Relaxed structures: WNbS2Se2

One point defect at a time was put into WNbS2Se2: Se vacancy; Nb-on-W antisite; W interstitial. The perfect cell has 24 atoms. Its lattice was held, and the atoms relaxed.

A neutral Se vacancy in WNbS2Se2 (P-6m2), 24-atom cell, relaxed in PBE+D3(BJ) (VASP):
{"group": "P3m1", "cell": {"a": 6.548, "c": 12.405}, "sites": [["Nb", "1c", "2/3", "1/3", 0.502], ["Nb", "3d", 0.1549, 0.3099, 0.5028], ["S", "1c", "2/3", "1/3", 0.1229], ["S", "1c", "2/3", "1/3", 0.8759], ["S", "3d", 0.1668, 0.3336, 0.1228], ["S", "3d", 0.1669, 0.3338, 0.8756], ["Se", "1b", "1/3", "2/3", 0.6265], ["Se", "3d", 0.3326, 0.1663, 0.6451], ["Se", "3d", 0.3343, 0.1671, 0.359], ["W", "1b", "1/3", "2/3", 0.9991], ["W", "3d", 0.3333, 0.1667, 0.9992]]}

A neutral Nb-on-W antisite in WNbS2Se2 (P-6m2), 24-atom cell, relaxed in PBE+D3(BJ) (VASP):
{"group": "P-6m2", "cell": {"a": 6.548, "c": 12.405}, "sites": [["Nb", "1a", 0, 0, 0], ["Nb", "1d", "1/3", "2/3", 0.5], ["Nb", "3k", 0.3333, 0.1667, 0.5], ["S", "2h", "1/3", "2/3", 0.1223], ["S", "6n", 0.3389, 0.1694, 0.1242], ["Se", "2g", 0, 0, 0.3597], ["Se", "6n", 0.5, 0.0001, 0.3595], ["W", "3j", 0.5009, 0.0018, 0]]}

A neutral W interstitial in WNbS2Se2 (P-6m2), 24-atom cell, relaxed in PBE+D3(BJ) (VASP):
{"group": "P3m1", "cell": {"a": 6.548, "c": 12.405}, "sites": [["Nb", "1b", "1/3", "2/3", 0.4996], ["Nb", "3d", 0.3283, 0.1642, 0.4985], ["S", "1c", "2/3", "1/3", 0.117], ["S", "1c", "2/3", "1/3", 0.867], ["S", "3d", 0.1662, 0.3325, 0.1163], ["S", "3d", 0.1662, 0.3325, 0.8689], ["Se", "1a", 0, 0, 0.3558], ["Se", "1a", 0, 0, 0.6403], ["Se", "3d", 0.0001, 0.5001, 0.6384], ["Se", "3d", 0.5037, 0.0073, 0.3584], ["W", "1b", "1/3", "2/3", 0.235], ["W", "1b", "1/3", "2/3", 0.9902], ["W", "3d", 0.338, 0.169, 0.9924]]}
